Relaxed structures: CdMnO2

One point defect at a time was put into CdMnO2: Mn vacancy; Cd-on-Mn antisite; Cd vacancy. The perfect cell has 32 atoms. Its lattice was held, and the atoms relaxed.

A neutral Mn vacancy in CdMnO2 (C2/m), 32-atom cell, spin-polarized, relaxed in PBE (VASP):
{"group": "C2/m", "cell": {"a": 11.322, "b": 12.917, "c": 6.537, "beta": 124.24}, "sites": [["Cd", "2a", 0, 0, 0], ["Cd", "2b", 0, 0.5, 0], ["Cd", "4g", 0, 0.2646, 0], ["Cd", "8j", 0.2382, 0.122, 0.984], ["Mn", "2d", 0, 0.5, 0.5], ["Mn", "4h", 0, 0.2533, 0.5], ["Mn", "8j", 0.2282, 0.1248, 0.4878], ["O", "4i", 0.2375, 0, 0.2826], ["O", "4i", 0.2392, 0.5, 0.2727], ["O", "8j", 0.0026, 0.1484, 0.2652], ["O", "8j", 0.0134, 0.3831, 0.7144], ["O", "8j", 0.2456, 0.2487, 0.7123]]}

A neutral Cd-on-Mn antisite in CdMnO2 (C2/m), 32-atom cell, spin-polarized, relaxed in PBE (VASP):
{"group": "C2/m", "cell": {"a": 11.322, "b": 12.917, "c": 6.537, "beta": 124.24}, "sites": [["Cd", "2a", 0, 0, 0], ["Cd", "2b", 0, 0.5, 0], ["Cd", "2c", 0, 0, 0.5], ["Cd", "4g", 0, 0.2554, 0], ["Cd", "8j", 0.2494, 0.1255, 0.0002], ["Mn", "2d", 0, 0.5, 0.5], ["Mn", "4h", 0, 0.2502, 0.5], ["Mn", "8j", 0.2477, 0.374, 0.5018], ["O", "4i", 0.2463, 0.5, 0.2751], ["O", "4i", 0.2469, 0.5, 0.7234], ["O", "8j", 0.0041, 0.3764, 0.2827], ["O", "8j", 0.0051, 0.1336, 0.2657], ["O", "8j", 0.2421, 0.2485, 0.7173]]}

A neutral Cd vacancy in CdMnO2 (C2/m), 32-atom cell, spin-polarized, relaxed in PBE (VASP):
{"group": "C2/m", "cell": {"a": 11.322, "b": 12.917, "c": 6.537, "beta": 124.24}, "sites": [["Cd", "2b", 0, 0.5, 0], ["Cd", "4g", 0, 0.2453, 0], ["Cd", "8j", 0.2425, 0.1235, 0.9971], ["Mn", "2c", 0, 0, 0.5], ["Mn", "2d", 0, 0.5, 0.5], ["Mn", "4h", 0, 0.2524, 0.5], ["Mn", "8j", 0.2438, 0.125, 0.4919], ["O", "4i", 0.2068, 0.5, 0.6832], ["O", "4i", 0.2457, 0, 0.7253], ["O", "8j", 0.0015, 0.3686, 0.2901], ["O", "8j", 0.0089, 0.1378, 0.305], ["O", "8j", 0.2461, 0.2482, 0.2662]]}
